Crystal record: LiCaTl2 (F-43m)

This crystal was built from LiMgIn2 (F-43m; itself made from LiIn by substitution) by replacing Mg by Ca, then replacing In by Pb, then replacing Pb by Tl.

VASP relaxed the cell in PBEsol, with PBE PAW potentials (Li_sv, Ca_sv, Tl_d), a 520 eV cutoff, Gaussian smearing of 0.1 eV. A copy was also relaxed with the machine-learned potential PET-MAD-S 1.6.

Computing times, on virtual CPUs of a shared server
Method | k-points | One run
PBEsol (VASP) | 9×9×9 | 54 s on 1 CPU
TPSS (VASP) | 9×9×9 | 17 min on 2 CPUs
PET-MAD-S 1.6 | n/a | under 1 s on 1 CPU
One run is the wall time to compute the 4-atom cell from scratch, at fixed geometry with those k-points, plus any analysis of its bands, orbitals and charges, which differs between methods.

A machine-learned potential finds that this structure, once disturbed, distorts and gains at least 62 meV per atom. The density of states is a broadened average over interpolated bands, and can be 20% or more from the value at the Fermi level itself. The Fermi velocity is from interpolated bands, which at times puts it 10 to 20% too low.

Property | PBEsol | PET-MAD-S 1.6
Formation energy (eV/atom) | −0.253 | −0.273
Volume per atom (Å³) | 24.82 | 25.33
Density of states at E_F (states/eV per atom) | 0.57 | n/a
Mean Fermi velocity (10⁵ m/s) | 6.0 | n/a

It has no band gap in PBEsol.

At 0 K, PET-MAD-S 1.6 finds almost no stiffness against one strain.

The crystal is cubic (F-43m). Its primitive cell in extended XYZ format, in Å:
4
Lattice="0 3.6754 3.6754 3.6754 0 3.6754 3.6754 3.6754 0" pbc="T T T"
Li 3.675 3.675 3.675
Ca 1.838 1.838 1.838
Tl 0 0 0
Tl 5.513 5.513 5.513